Relaxed structures: Na2SrGeS4

A uniaxial stress strained Na2SrGeS4 along [001]. Positive strain is tensile. The atoms and the rest of the lattice relaxed, so that the only stress is the imposed one.

Na2SrGeS4 (I-42m), unstable to distortion according to a learned potential, relaxed in r2SCAN (VASP):
{"group": "I-42m", "cell": {"a": 7.151, "c": 7.508}, "sites": [["Ge", "2b", 0, 0, 0.5], ["Na", "4d", 0, 0.5, 0.25], ["S", "8i", 0.1808, 0.1808, 0.6681], ["Sr", "2a", 0, 0, 0]]}

Na2SrGeS4 (I-42m), -3% uniaxial strain along [001], relaxed in r2SCAN (VASP):
{"group": "I-42m", "cell": {"a": 7.207, "c": 7.284}, "sites": [["Ge", "2b", 0, 0, 0.5], ["Na", "4d", 0, 0.5, 0.25], ["S", "8i", 0.1806, 0.1806, 0.6707], ["Sr", "2a", 0, 0, 0]]}

Na2SrGeS4 (I-42m), -3% uniaxial strain along [001], relaxed in PBEsol (GPAW):
{"group": "I-42m", "cell": {"a": 7.206, "c": 7.159}, "sites": [["Ge", "2b", 0, 0, 0.5], ["Na", "4d", 0, 0.5, 0.25], ["S", "8i", 0.1815, 0.1815, 0.6742], ["Sr", "2a", 0, 0, 0]]}

Na2SrGeS4 (I-42m), -1.5% uniaxial strain along [001], relaxed in r2SCAN (VASP):
{"group": "I-42m", "cell": {"a": 7.179, "c": 7.396}, "sites": [["Ge", "2b", 0, 0, 0.5], ["Na", "4d", 0, 0.5, 0.25], ["S", "8i", 0.1806, 0.1806, 0.6695], ["Sr", "2a", 0, 0, 0]]}

Na2SrGeS4 (I-42m), -1.5% uniaxial strain along [001], relaxed in PBEsol (GPAW):
{"group": "I-42m", "cell": {"a": 7.18, "c": 7.27}, "sites": [["Ge", "2b", 0, 0, 0.5], ["Na", "4d", 0, 0.5, 0.25], ["S", "8i", 0.1814, 0.1814, 0.6732], ["Sr", "2a", 0, 0, 0]]}

Na2SrGeS4 (I-42m), +1.5% uniaxial strain along [001], relaxed in r2SCAN (VASP):
{"group": "I-42m", "cell": {"a": 7.121, "c": 7.622}, "sites": [["Ge", "2b", 0, 0, 0.5], ["Na", "4d", 0, 0.5, 0.25], ["S", "8i", 0.1811, 0.1811, 0.6665], ["Sr", "2a", 0, 0, 0]]}

Na2SrGeS4 (I-42m), +1.5% uniaxial strain along [001], relaxed in PBEsol (GPAW):
{"group": "I-42m", "cell": {"a": 7.129, "c": 7.491}, "sites": [["Ge", "2b", 0, 0, 0.5], ["Na", "4d", 0, 0.5, 0.25], ["S", "8i", 0.1814, 0.1814, 0.6707], ["Sr", "2a", 0, 0, 0]]}

Na2SrGeS4 (I-42m), +3% uniaxial strain along [001], relaxed in r2SCAN (VASP):
{"group": "I-42m", "cell": {"a": 7.09, "c": 7.734}, "sites": [["Ge", "2b", 0, 0, 0.5], ["Na", "4d", 0, 0.5, 0.25], ["S", "8i", 0.1816, 0.1816, 0.6647], ["Sr", "2a", 0, 0, 0]]}

Na2SrGeS4 (I-42m), +3% uniaxial strain along [001], relaxed in PBEsol (GPAW):
{"group": "I-42m", "cell": {"a": 7.102, "c": 7.602}, "sites": [["Ge", "2b", 0, 0, 0.5], ["Na", "4d", 0, 0.5, 0.25], ["S", "8i", 0.1817, 0.1817, 0.6691], ["Sr", "2a", 0, 0, 0]]}

Na2SrGeS4 (I-42m), +3% uniaxial strain along [001], other dimensions held, relaxed in r2SCAN (VASP):
{"group": "I-42m", "cell": {"a": 7.151, "c": 7.734}, "sites": [["Ge", "2b", 0, 0, 0.5], ["Na", "4d", 0, 0.5, 0.25], ["S", "8i", 0.18, 0.18, 0.6658], ["Sr", "2a", 0, 0, 0]]}

Na2SrGeS4 (I-42m), +3% uniaxial strain along [001], other dimensions held, relaxed in PBEsol (GPAW):
{"group": "I-42m", "cell": {"a": 7.155, "c": 7.602}, "sites": [["Ge", "2b", 0, 0, 0.5], ["Na", "4d", 0, 0.5, 0.25], ["S", "8i", 0.1802, 0.1802, 0.6701], ["Sr", "2a", 0, 0, 0]]}
